Relaxed structures: WTi3C4

Films of WTi3C4 with (11-20) faces were cut to different thicknesses. Each has the bulk's composition, and bare surfaces. Indices refer to the conventional cell of the ordered crystal (R-3m). On the cubic axes of the simpler crystal in which Ti and W aren't told apart, (11-20) is of the type {110}. The in-plane lattice was held at the bulk's, and all atoms relaxed.

WTi3C4 (R-3m), relaxed in PBE:
{"group": "R-3m", "cell": {"a": 3.064, "c": 30.18}, "sites": [["C", "6c", 0, 0, 0.125], ["C", "6c", 0, 0, 0.375], ["Ti", "3b", 0, 0, 0.5], ["Ti", "6c", 0, 0, 0.2492], ["W", "3a", 0, 0, 0]]}

The (11-20) surface of WTi3C4 (R-3m), 4.6 Å film, relaxed in PBE:
24
Lattice="10.211 0.0015 0 -0.9208 5.2283 0 0 0 16.0656" pbc="T T F"
C 8.854 0.744 6.439
C 0.436 4.486 6.439
C 6.03 1.984 6.508
C 3.26 3.246 6.508
Ti 5.105 0.001 6.614
Ti 2.305 1.326 6.62
Ti 6.986 3.904 6.62
W -0.46 2.614 6.692
W 0 0 8.033
C 3.697 0.649 8.033
Ti 7.37 1.327 8.033
C 0.934 1.958 8.033
Ti 4.645 2.615 8.033
C 8.356 3.272 8.033
Ti 1.92 3.903 8.033
C 5.594 4.581 8.033
Ti 2.305 1.326 9.445
W -0.46 2.614 9.373
Ti 6.986 3.904 9.445
Ti 5.105 0.001 9.451
C 8.854 0.744 9.627
C 6.03 1.984 9.558
C 3.26 3.246 9.558
C 0.436 4.486 9.627

The (11-20) surface of WTi3C4 (R-3m), 6.1 Å film, relaxed in PBE:
32
Lattice="10.211 0.0015 0 -0.9208 5.2283 0 0 0 17.5984" pbc="T T F"
C 8.886 0.781 6.461
C 6.048 1.96 6.549
C 3.242 3.27 6.549
C 0.404 4.449 6.461
Ti 5.105 0.001 6.655
Ti 2.331 1.368 6.652
Ti 6.959 3.862 6.652
W -0.46 2.614 6.788
W 0 0 7.877
Ti 4.645 2.615 7.934
C 3.712 0.659 7.953
Ti 7.392 1.309 7.953
C 0.95 1.959 8.046
C 8.34 3.271 8.046
Ti 1.899 3.921 7.953
C 5.578 4.57 7.953
C 8.8 0.657 9.553
Ti 2.359 1.307 9.646
C 6.039 1.956 9.645
C 3.252 3.274 9.645
Ti 6.931 3.923 9.646
C 0.49 4.573 9.553
Ti 5.105 0.001 9.665
W -0.46 2.614 9.721
W 0 0 10.81
Ti 7.419 1.248 10.947
Ti 4.645 2.615 10.944
Ti 1.871 3.982 10.947
C 3.702 0.655 11.049
C 5.588 4.574 11.049
C 0.865 1.835 11.138
C 8.426 3.395 11.138

The (11-20) surface of WTi3C4 (R-3m), 7.7 Å film, relaxed in PBE:
40
Lattice="10.211 0.0015 0 -0.9208 5.2283 0 0 0 19.1312" pbc="T T F"
C 8.895 0.767 6.446
C 0.396 4.463 6.446
C 6.051 1.974 6.523
C 3.239 3.256 6.523
Ti 5.105 0.001 6.647
Ti 2.338 1.356 6.639
Ti 6.952 3.873 6.639
W -0.46 2.614 6.757
W 0 0 7.91
C 3.708 0.651 7.979
Ti 7.361 1.324 8.002
C 0.948 1.96 8.022
Ti 4.645 2.615 8.011
C 8.342 3.27 8.022
Ti 1.929 3.905 8.002
C 5.582 4.579 7.979
Ti 5.105 0.001 9.566
C 8.824 0.649 9.566
Ti 2.323 1.28 9.566
C 6.032 1.956 9.566
W -0.46 2.614 9.566
C 3.258 3.274 9.566
Ti 6.967 3.95 9.566
C 0.466 4.581 9.566
Ti 7.361 1.324 11.129
C 0.948 1.96 11.109
Ti 4.645 2.615 11.12
C 8.342 3.27 11.109
Ti 1.929 3.905 11.129
W 0 0 11.222
C 3.708 0.651 11.152
C 5.582 4.579 11.152
W -0.46 2.614 12.375
Ti 5.105 0.001 12.484
Ti 2.338 1.356 12.492
Ti 6.952 3.873 12.492
C 6.051 1.974 12.608
C 3.239 3.256 12.608
C 8.895 0.767 12.685
C 0.396 4.463 12.685
